Relaxed structures: PdSe2

In PdSe2, every Pd atom was replaced by Ni, Mo or Sn. Each began in the structure of PdSe2, and the atoms and the lattice relaxed within its symmetry.

PdSe2 (Pa-3), relaxed in BEEF-vdW (VASP):
{"group": "Pa-3", "cell": {"a": 6.34}, "sites": [["Pd", "4b", 0, 0, 0.5], ["Se", "8c", 0.1104, 0.1104, 0.1104]]}

NiSe2 (Pa-3), relaxed in PBEsol (our DFT code):
{"group": "Pa-3", "cell": {"a": 5.829}, "sites": [["Ni", "4b", 0, 0, 0.5], ["Se", "8c", 0.1265, 0.1265, 0.1265]]}

MoSe2 (Pa-3), spin-polarized, relaxed in PBEsol (our DFT code):
{"group": "Pa-3", "cell": {"a": 6.189}, "sites": [["Mo", "4b", 0, 0, 0.5], ["Se", "8c", 0.1303, 0.1303, 0.1303]]}

MoSe2 (Pa-3), spin-polarized, relaxed in LDA (VASP) (doubtful):
{"group": "Pa-3", "cell": {"a": 6.127}, "sites": [["Mo", "4b", 0, 0, 0.5], ["Se", "8c", 0.1349, 0.1349, 0.1349]]}

SnSe2 (Pbca), unstable to distortion according to a learned potential, relaxed in PBEsol (our DFT code):
{"group": "Pbca", "cell": {"a": 6.787, "b": 7.009, "c": 7.136}, "sites": [["Se", "8c", 0.0896, 0.5996, 0.1071], ["Sn", "4a", 0, 0, 0]]}

SnSe2 (Pbca), unstable to distortion according to a learned potential, relaxed in LDA (VASP):
{"group": "Pbca", "cell": {"a": 6.608, "b": 6.81, "c": 7.216}, "sites": [["Se", "8c", 0.0871, 0.5951, 0.1168], ["Sn", "4a", 0, 0, 0]]}

NiSe2 (Pbca), held on the lattice of PdSe2, relaxed in PBEsol (our DFT code):
{"group": "Pbca", "cell": {"a": 6.146, "b": 6.152, "c": 6.153}, "sites": [["Ni", "4a", 0, 0, 0], ["Se", "8c", 0.1173, 0.1172, 0.6171]]}

NiSe2 (Pbca), held on the lattice of PdSe2, relaxed in LDA (VASP):
{"group": "Pbca", "cell": {"a": 6.103, "b": 6.111, "c": 6.111}, "sites": [["Ni", "4a", 0, 0, 0], ["Se", "8c", 0.1183, 0.118, 0.618]]}
